Trigonal NaBaCaAgBr6 from first principles

NaBaCaAgBr6 was built from NaCa2AgBr6 (R3) by replacing 50% of the Ca by Ba in an ordered pattern.

Our DFT code relaxed the cell in r2SCAN, with our DFT code's soft PAW datasets, plane waves to 500 eV, Gaussian smearing of 0.02 eV. That geometry also served for the hybrid HSE06 (VASP). A copy was also relaxed with PBEsol (our DFT code).

Computing times, on virtual CPUs of a shared Intel Xeon server
Method | k-points | One run
r2SCAN (our DFT code) | 4×4×4 | 2.4 min on 1 CPU
PBEsol (our DFT code) | 4×4×4 | 2.7 min on 1 CPU
r2SCAN+D3(BJ)-ATM (our DFT code) | 4×4×4 | 71 s on 1 CPU
TASK (GPAW) | 4×4×4 | not given
DSH (VASP) | 2×2×2 | not given
HSE06 (VASP) | 2×2×2 | not given
HSE06+BSE (VASP) | 4×4×4 | not given
One run is the wall time to compute the 10-atom cell from scratch, at fixed geometry with those k-points, plus any analysis of its bands, orbitals and charges, which differs between methods. One run of DSH (VASP) leaves out the run for its permittivity. The time of a method with +BSE in its name includes its semilocal bands and screening, but not the run whose gap it borrows.

The formation energy's elemental references include the Br2 molecule.

Property | Method and value
Band gap (eV) | r2SCAN gives 3.72, HSE06 gives 4.47, PBEsol gives 2.99
Formation energy (eV/atom) | r2SCAN gives −1.975, PBEsol gives −1.744
Volume per atom (Å³) | r2SCAN gives 32.84, PBEsol gives 31.59
Mean static permittivity | r2SCAN gives 7.2, PBEsol gives 7.6
Bulk modulus (GPa) | PBEsol gives 23
Harmonic-mean electron mass (m_e) | r2SCAN gives 0.397, PBEsol gives 0.352

In r2SCAN the gap is nearly direct; the valence edge is mainly Br p and Ag d. TASK in the program GPAW disagrees on the harmonic-mean electron mass, giving 0.701 m_e. The hybrid DSH in the program VASP disagrees on the band gap, giving 6.23 eV. Excitons were added by the Bethe-Salpeter equation (HSE06+BSE, in VASP), on PBEsol bands moved rigidly to the gap of HSE06. In tests, such excitons' binding energies lay up to 35% above those of published calculations. The ions are held still. In a polar crystal their screening weakens the real binding, at times severalfold if it is well under 1 eV. The equation's k-mesh and limited bands can put its refractive index 5% off, or 10% near the absorption edge. HSE06's gap is often 1 to 3 eV too narrow in a wide-gap crystal, and about 1 eV in a thin film, which puts the excitons too low by as much, and an index up to 15% too high. In HSE06+BSE, the lowest direct exciton's binding energy is 0.86 eV, the lowest bright exciton's energy is 3.65 eV and the mean refractive index at 589 nm is 1.96. The binding energy counts from the smallest direct gap, and that exciton is bright.

At 0 K, r2SCAN finds no imaginary vibration at the zone centre.

The crystal is trigonal (R3). Its primitive cell in POSCAR format:
NaBaCaAgBr6
1.0
3.739 2.1587 6.7817
-3.739 2.1587 6.7817
0 -4.3174 6.7817
Na Ba Ca Br Ag
1 1 1 6 1
Direct
0.991 0.991 0.991
0.7932 0.7932 0.7932
0.3048 0.3048 0.3048
0.5816 0.896 0.23
0.896 0.23 0.5816
0.23 0.5816 0.896
0.3522 0.1333 0.7133
0.1333 0.7133 0.3522
0.7133 0.3522 0.1333
0.5008 0.5008 0.5008